Computed properties of Mo4Se5Te3 (Pm)

This crystal was built from W4Se5Te3 (Pm; itself made from WSe2 by substitution) by replacing W by Mo.

How was it computed?
The geometry is from rev-vdW-DF2 (VASP, 450 eV cutoff) under symmetry constraints. Single-point runs followed with the hybrid HSE06@PBE (GPAW) and MS2 (VASP).

Computing times, on virtual CPUs of a shared server
Method | k-points | One run
rev-vdW-DF2 (VASP) | 6×10×3 | not given
MS2 (VASP) | 6×10×3 | not given
HSE06@PBE (GPAW) | 3×6×2 | 6.2 min on 4 CPUs
One run is the wall time to compute the 12-atom cell from scratch, at fixed geometry with those k-points, plus any analysis of its bands, orbitals and charges, which differs between methods.

The HSE06@PBE k-mesh misses a band edge, which was reached by a step of 0.11 eV along the rev-vdW-DF2 bands. Spin-orbit coupling is left out of the properties listed below, though the crystal holds Te.

Where are the atoms?
The crystal is monoclinic (Pm). Its primitive cell in POSCAR format:
Mo4Se5Te3
1.0
5.8576 0 0.0419
0 -3.3898 0
-0.1001 0 -13.5557
Se Te Mo
5 3 4
Direct
0.1631 0.5 0.8759
0.8345 0.5 0.1228
0.657 0 0.6342
0.8414 0.5 0.3699
0.6667 0 0.8797
0.3357 0 0.1103
0.1548 0.5 0.6184
0.3467 0 0.3824
0.1631 0.5 0.2468
0.3324 0 0.7568
0.6827 0 0.2461
0.822 0.5 0.7565

What does the calculation predict?
Band gap (eV): rev-vdW-DF2 gives 0.70, HSE06@PBE gives 1.15, MS2 gives 0.82
Formation energy (eV/atom): rev-vdW-DF2 gives −0.509
Volume per atom (Å³): rev-vdW-DF2 gives 22.43
Harmonic-mean hole mass (m_e): rev-vdW-DF2 gives 1.40

In rev-vdW-DF2 the gap is indirect; the valence edge is mainly Mo d; the conduction edge is mainly Mo d.